Relaxed structures: Ca3SnF2

In Ca3SnF2 at 1 GPa, every Ca atom was replaced by Mg, Sr, Cd or Ba. Each began in the structure of Ca3SnF2, and the atoms and the lattice relaxed at 1 GPa within its symmetry.

Ca3SnF2 (Cmcm), at 1 GPa, relaxed in r2SCAN (VASP):
{"group": "Cmcm", "cell": {"a": 8.928, "b": 11.53, "c": 5.243}, "sites": [["Ca", "4c", 0, 0.1131, 0.75], ["Ca", "8g", 0.1999, 0.3866, 0.75], ["F", "8e", 0.1527, 0, 0], ["Sn", "4c", 0, 0.3052, 0.25]]}

Mg3SnF2 (Cmcm), at 1 GPa, relaxed in r2SCAN (VASP):
{"group": "Cmcm", "cell": {"a": 7.958, "b": 10.443, "c": 4.751}, "sites": [["F", "8e", 0.1584, 0, 0], ["Mg", "4c", 0, 0.1094, 0.75], ["Mg", "8g", 0.205, 0.379, 0.75], ["Sn", "4c", 0, 0.3034, 0.25]]}

Mg3SnF2 (Cmcm), at 1 GPa, relaxed in PBEsol (VASP):
{"group": "Cmcm", "cell": {"a": 7.936, "b": 10.387, "c": 4.789}, "sites": [["F", "8e", 0.1587, 0, 0], ["Mg", "4c", 0, 0.1111, 0.75], ["Mg", "8g", 0.2036, 0.3792, 0.75], ["Sn", "4c", 0, 0.3052, 0.25]]}

Sr3SnF2 (Cmcm), at 1 GPa, relaxed in r2SCAN (VASP):
{"group": "Cmcm", "cell": {"a": 9.502, "b": 12.383, "c": 5.517}, "sites": [["F", "8e", 0.1529, 0, 0], ["Sn", "4c", 0, 0.302, 0.25], ["Sr", "4c", 0, 0.1128, 0.75], ["Sr", "8g", 0.1998, 0.3849, 0.75]]}

Sr3SnF2 (Cmcm), at 1 GPa, relaxed in PBEsol (VASP):
{"group": "Cmcm", "cell": {"a": 9.419, "b": 12.246, "c": 5.479}, "sites": [["F", "8e", 0.1532, 0, 0], ["Sn", "4c", 0, 0.3027, 0.25], ["Sr", "4c", 0, 0.1133, 0.75], ["Sr", "8g", 0.1994, 0.3845, 0.75]]}

Cd3SnF2 (Cmcm), at 1 GPa, relaxed in r2SCAN (VASP):
{"group": "Cmcm", "cell": {"a": 7.73, "b": 11.607, "c": 5.215}, "sites": [["Cd", "4c", 0, 0.1155, 0.75], ["Cd", "8g", 0.1914, 0.3545, 0.75], ["F", "8e", 0.1797, 0, 0], ["Sn", "4c", 0, 0.2905, 0.25]]}

Cd3SnF2 (Cmcm), at 1 GPa, relaxed in PBEsol (VASP):
{"group": "Cmcm", "cell": {"a": 7.654, "b": 11.516, "c": 5.194}, "sites": [["Cd", "4c", 0, 0.1171, 0.75], ["Cd", "8g", 0.1913, 0.3528, 0.75], ["F", "8e", 0.1814, 0, 0], ["Sn", "4c", 0, 0.2926, 0.25]]}

Ba3SnF2 (Cmcm), at 1 GPa, relaxed in r2SCAN (VASP):
{"group": "Cmcm", "cell": {"a": 10.001, "b": 13.27, "c": 5.806}, "sites": [["Ba", "4c", 0, 0.1135, 0.75], ["Ba", "8g", 0.1975, 0.3829, 0.75], ["F", "8e", 0.1538, 0, 0], ["Sn", "4c", 0, 0.2985, 0.25]]}

Ba3SnF2 (Cmcm), at 1 GPa, relaxed in PBEsol (VASP):
{"group": "Cmcm", "cell": {"a": 9.868, "b": 13.094, "c": 5.745}, "sites": [["Ba", "4c", 0, 0.1139, 0.75], ["Ba", "8g", 0.1967, 0.3824, 0.75], ["F", "8e", 0.1544, 0, 0], ["Sn", "4c", 0, 0.2988, 0.25]]}
